Computed properties of Zn2AsBr (R3m)

The starting structure is that of ZnS (F-43m), with S replaced by equal parts of As and Br in one ordered arrangement.

How was it computed?
We optimised the atoms and lattice with plane-wave LDA in our DFT code, keeping the symmetry. We then ran the hybrid HSE06 (our DFT code) on the result. For comparison we relaxed it with the machine-learned potential PET-OMat-S and r2SCAN (our DFT code).

Computing times, on virtual CPUs of a shared Intel Xeon (Granite Rapids) server
Method | k-points | One run
LDA (our DFT code) | 8×8×8 | 46 s on 1 CPU
r2SCAN (our DFT code) | 8×8×8 | 1.9 min on 1 CPU
HSE06 (our DFT code) | 5×5×5 | 2.1 min on 2 CPUs
PET-OMat-S | n/a | under 1 s on 1 CPU
One run is the wall time to compute the 4-atom cell from scratch, at fixed geometry with those k-points, plus any analysis of its bands, orbitals and charges, which differs between methods.

The formation energy's elemental references include the Br2 molecule.

Where are the atoms?
Trigonal, R3m (No. 160, hexagonal axes), with a = 4.050 Å, c = 19.859 Å
Zn 3a (0, 0, 0.9745), 3a (0, 0, 0.5174)
As 3a (0, 0, 0.6337)
Br 3a (0, 0, 0.1244)

What is known of its stability?
At 0 K, LDA finds no imaginary vibration at the zone centre.

What does the calculation predict?
Property | Method and value
Band gap (eV) | LDA gives 0.00, HSE06 gives 0.29, r2SCAN gives 0.00
Formation energy (eV/atom) | LDA gives −0.386, PET-OMat-S gives −0.421, r2SCAN gives −0.499
Volume per atom (Å³) | LDA gives 23.50, PET-OMat-S gives 28.58, r2SCAN gives 25.63
Bulk modulus (GPa) | LDA gives 42, PET-OMat-S gives 28
Highest TO phonon at Γ (cm⁻¹) | LDA gives 269, PET-OMat-S gives 258, r2SCAN gives 268

It has no band gap in LDA. RPBE in the program GPAW has no result, as it relaxes the parent to another structure.